Relaxed structures: LaAuSO2

Biaxial strain was applied to LaAuSO2 in the (001) plane. Positive strain is tensile. Indices refer to the conventional cell of the ordered crystal (P21). The atoms and the rest of the lattice relaxed, so that the only stress is the imposed one.

LaAuSO2 (P21), relaxed in HSE06:
{"group": "P2_1", "cell": {"a": 4.047, "b": 6.845, "c": 7.53, "beta": 101.34}, "sites": [["Au", "2a", 0.0043, 0.9858, 0.9904], ["La", "2a", 0.2985, 0.3134, 0.6706], ["O", "2a", 0.1814, 0.9681, 0.2612], ["O", "2a", 0.2445, 0.2393, 0.9764], ["S", "2a", 0.2025, 0.4934, 0.3183]]}

LaAuSO2 (P21), relaxed in HSE12:
{"group": "P2_1", "cell": {"a": 4.042, "b": 6.827, "c": 7.528, "beta": 101.3}, "sites": [["Au", "2a", 0.0044, 0.9858, 0.9905], ["La", "2a", 0.2984, 0.3138, 0.6704], ["O", "2a", 0.1814, 0.9684, 0.2603], ["O", "2a", 0.2433, 0.2393, 0.9757], ["S", "2a", 0.2028, 0.4928, 0.3178]]}

LaAuSO2 (P21), -1.2% biaxial strain in the (001) plane, relaxed in HSE06:
{"group": "P2_1", "cell": {"a": 3.998, "b": 6.762, "c": 7.591, "beta": 101.33}, "sites": [["Au", "2a", 0.0031, 0.9855, 0.9895], ["La", "2a", 0.299, 0.3149, 0.67], ["O", "2a", 0.1789, 0.9713, 0.2585], ["O", "2a", 0.253, 0.2389, 0.975], ["S", "2a", 0.2012, 0.4894, 0.3174]]}

LaAuSO2 (P21), -1.2% biaxial strain in the (001) plane, relaxed in PBEsol:
{"group": "P2_1", "cell": {"a": 3.967, "b": 6.688, "c": 7.537, "beta": 101.99}, "sites": [["Au", "2a", 0.0025, 0.9872, 0.9916], ["La", "2a", 0.2987, 0.3125, 0.6667], ["O", "2a", 0.1791, 0.9738, 0.2656], ["O", "2a", 0.2671, 0.24, 0.9766], ["S", "2a", 0.2008, 0.4866, 0.3171]]}

LaAuSO2 (P21), -1.2% biaxial strain in the (001) plane, relaxed in r2SCAN:
{"group": "P2_1", "cell": {"a": 4.003, "b": 6.712, "c": 7.633, "beta": 101.97}, "sites": [["Au", "2a", 0.0013, 0.9858, 0.9894], ["La", "2a", 0.302, 0.3155, 0.6701], ["O", "2a", 0.175, 0.974, 0.2603], ["O", "2a", 0.2657, 0.2387, 0.9771], ["S", "2a", 0.1997, 0.486, 0.3178]]}

LaAuSO2 (P21), -2.4% biaxial strain in the (001) plane, relaxed in HSE06:
{"group": "P2_1", "cell": {"a": 3.949, "b": 6.68, "c": 7.652, "beta": 101.32}, "sites": [["Au", "2a", 0.0017, 0.9851, 0.9884], ["La", "2a", 0.299, 0.3166, 0.6696], ["O", "2a", 0.1768, 0.9744, 0.2555], ["O", "2a", 0.2615, 0.2385, 0.9737], ["S", "2a", 0.2005, 0.4854, 0.3168]]}

LaAuSO2 (P21), -2.4% biaxial strain in the (001) plane, relaxed in PBEsol:
{"group": "P2_1", "cell": {"a": 3.919, "b": 6.607, "c": 7.605, "beta": 102.14}, "sites": [["Au", "2a", 0.0008, 0.9868, 0.99], ["La", "2a", 0.2966, 0.3142, 0.6664], ["O", "2a", 0.1784, 0.977, 0.2618], ["O", "2a", 0.2756, 0.2395, 0.9753], ["S", "2a", 0.2028, 0.4824, 0.3167]]}

LaAuSO2 (P21), -2.4% biaxial strain in the (001) plane, relaxed in r2SCAN:
{"group": "P2_1", "cell": {"a": 3.954, "b": 6.631, "c": 7.7, "beta": 102.05}, "sites": [["Au", "2a", 0.0004, 0.4853, 0.0123], ["La", "2a", 0.3007, 0.3174, 0.67], ["O", "2a", 0.1735, 0.977, 0.2564], ["O", "2a", 0.2743, 0.2381, 0.9759], ["S", "2a", 0.2007, 0.4821, 0.3176]]}

LaAuSO2 (P21), -3.6% biaxial strain in the (001) plane, relaxed in HSE06:
{"group": "P2_1", "cell": {"a": 3.901, "b": 6.597, "c": 7.719, "beta": 101.53}, "sites": [["Au", "2a", 0.0001, 0.9845, 0.9869], ["La", "2a", 0.2961, 0.3185, 0.6692], ["O", "2a", 0.1768, 0.9774, 0.252], ["O", "2a", 0.2699, 0.238, 0.9724], ["S", "2a", 0.2035, 0.4816, 0.3165]]}

LaAuSO2 (P21), -3.6% biaxial strain in the (001) plane, relaxed in PBEsol:
{"group": "P2_1", "cell": {"a": 3.87, "b": 6.526, "c": 7.673, "beta": 102.15}, "sites": [["Au", "2a", 0.0012, 0.4862, 0.0121], ["La", "2a", 0.296, 0.3164, 0.6664], ["O", "2a", 0.1763, 0.9801, 0.2573], ["O", "2a", 0.2844, 0.2389, 0.9741], ["S", "2a", 0.2032, 0.4785, 0.3167]]}

LaAuSO2 (P21), -3.6% biaxial strain in the (001) plane, relaxed in r2SCAN:
{"group": "P2_1", "cell": {"a": 3.906, "b": 6.549, "c": 7.777, "beta": 102.39}, "sites": [["Au", "2a", 0.0025, 0.4844, 0.0146], ["La", "2a", 0.2957, 0.3199, 0.67], ["O", "2a", 0.1747, 0.9799, 0.2517], ["O", "2a", 0.2826, 0.2373, 0.9747], ["S", "2a", 0.2064, 0.4785, 0.3179]]}

LaAuSO2 (P21), -3.6% biaxial strain in the (001) plane, relaxed in HSE12:
{"group": "P2_1", "cell": {"a": 3.896, "b": 6.58, "c": 7.713, "beta": 101.42}, "sites": [["Au", "2a", 0.0002, 0.9845, 0.987], ["La", "2a", 0.2973, 0.3189, 0.6692], ["O", "2a", 0.1758, 0.9776, 0.2512], ["O", "2a", 0.2688, 0.2379, 0.9719], ["S", "2a", 0.2023, 0.4811, 0.3161]]}

LaAuSO2 (P21), -3.6% biaxial strain in the (001) plane, other dimensions held, relaxed in HSE06:
{"group": "P2_1", "cell": {"a": 3.901, "b": 6.597, "c": 7.521, "beta": 100.9}, "sites": [["Au", "2a", 0.0039, 0.9877, 0.9937], ["La", "2a", 0.3054, 0.3117, 0.6623], ["O", "2a", 0.1727, 0.9789, 0.2659], ["O", "2a", 0.2711, 0.2408, 0.9734], ["S", "2a", 0.1897, 0.4808, 0.3133]]}

LaAuSO2 (P21), -3.6% biaxial strain in the (001) plane, other dimensions held, relaxed in PBEsol:
{"group": "P2_1", "cell": {"a": 3.87, "b": 6.526, "c": 7.465, "beta": 101.56}, "sites": [["Au", "2a", 0.0041, 0.9904, 0.9977], ["La", "2a", 0.3045, 0.3075, 0.6573], ["O", "2a", 0.174, 0.9823, 0.2756], ["O", "2a", 0.2853, 0.2425, 0.9741], ["S", "2a", 0.1887, 0.4774, 0.311]]}

LaAuSO2 (P21), -3.6% biaxial strain in the (001) plane, other dimensions held, relaxed in r2SCAN:
{"group": "P2_1", "cell": {"a": 3.905, "b": 6.549, "c": 7.557, "beta": 101.49}, "sites": [["Au", "2a", 0.0021, 0.9883, 0.9937], ["La", "2a", 0.3105, 0.3116, 0.6626], ["O", "2a", 0.167, 0.9819, 0.2678], ["O", "2a", 0.2844, 0.2406, 0.976], ["S", "2a", 0.1853, 0.4775, 0.3137]]}
